Cubic TaWMoCu from first principles

TaWMoCu was derived from TiWMoCu (F-43m; itself made from Nb2WRu by substitution) by replacing Ti by Ta.

We optimised the atoms and lattice with plane-wave PBEsol in our DFT code, keeping the symmetry. For comparison we relaxed it with the machine-learned potential PET-OMAD-S and PBE (VASP).

Computing times, on virtual CPUs of a shared Intel Xeon (Granite Rapids) server
Method | k-points | One run
PBEsol (our DFT code) | 10×10×10 | 32 s on 1 CPU
PBE (VASP) | 10×10×10 | not given
rSCAN (VASP) | 10×10×10 | not given
PET-OMAD-S | n/a | under 1 s on 1 CPU
One run is the wall time to compute the 4-atom cell from scratch, at fixed geometry with those k-points, plus any analysis of its bands, orbitals and charges, which differs between methods.

The crystal is cubic (F-43m). Its primitive cell in extended XYZ format, in Å:
4
Lattice="0 3.1203 3.1203 3.1203 0 3.1203 3.1203 3.1203 0" pbc="T T T"
Ta 4.68 4.68 4.68
Cu 3.12 3.12 3.12
Mo 1.56 1.56 1.56
W 0 0 0

Property | Method and value
Formation energy (eV/atom) | PBEsol gives 0.215, PET-OMAD-S gives 0.199
Volume per atom (Å³) | PBEsol gives 15.19, PET-OMAD-S gives 15.17, PBE gives 15.69
Bulk modulus (GPa) | PBEsol gives 238, PET-OMAD-S gives 220
Shear modulus (GPa) | PBEsol gives 42, PET-OMAD-S gives 43
Highest TO phonon at Γ (cm⁻¹) | PBEsol gives 200, PET-OMAD-S gives 200

It has no band gap in PBEsol. The force field EAM disagrees on the shear modulus, giving 85 GPa.

At 0 K, PBEsol finds no imaginary vibration at the zone centre. In PBEsol it is unstable against its elements.